Crystal record: Pb2MgS3 (I4/mmm)

Pb2MgS3 was built from Pb2CdS3 (I4/mmm; itself made from PbS by substitution) by replacing Cd by Mg.

How was it computed?
We optimised the atoms and lattice with plane-wave r2SCAN in our DFT code, keeping the symmetry. We then ran the hybrid HSE06 (our DFT code) on the result. For comparison we relaxed it with PBEsol (our DFT code).

Computing times, on virtual CPUs of a shared Intel Xeon server
Method | k-points | One run
r2SCAN (our DFT code) | 10×10×10 | 92 s on 1 CPU
r2SCAN (VASP) | 10×10×10 | not given
PBEsol (our DFT code) | 10×10×10 | 73 s on 1 CPU
HSE06 (our DFT code) | 10×10×10 | 44 s on 16 CPUs
One run is the wall time to compute the 6-atom cell from scratch, at fixed geometry with those k-points, plus any analysis of its bands, orbitals and charges, which differs between methods.

A machine-learned potential finds that this structure, once disturbed, distorts and gains at least 12 meV per atom. Spin-orbit coupling is left out of the properties listed below, though the crystal holds Pb. The formation energy's elemental references include the S8 molecule.

Where are the atoms?
data_Pb2MgS3
_symmetry_space_group_name_H-M 'I4/mmm'
_symmetry_Int_Tables_number 139
_cell_length_a 4.114
_cell_length_b 4.114
_cell_length_c 17.253
_cell_angle_alpha 90
_cell_angle_beta 90
_cell_angle_gamma 90
loop_
_atom_site_label
_atom_site_fract_x
_atom_site_fract_y
_atom_site_fract_z
S1 0 0 0.145
S2 0 0 0.5
Mg1 0 0 0
Pb1 0 0 0.3401

Mg has 6 S at 2.50 to 2.91 Å; Pb has 6 S at 2.76 to 3.37 Å.

What does the calculation predict?
Property | r2SCAN | HSE06 | PBEsol
Band gap (eV) | 1.56 | 1.79 | 1.03
Formation energy (eV/atom) | −0.952 | n/a | −0.803
Volume per atom (Å³) | 24.33 | n/a | 23.49
Harmonic-mean electron mass (m_e) | n/a | n/a | 0.188

In r2SCAN the gap is nearly direct; the valence edge is mainly S p and Pb s; the conduction edge is mainly Mg s and Pb p. EV93 in the program VASP disagrees on the harmonic-mean electron mass, giving 0.323 m_e.

What is known of its stability?
At 0 K, the machine-learned potential MACE-MPA-0 finds it unstable, with imaginary vibration at the zone centre (down to 121i cm⁻¹).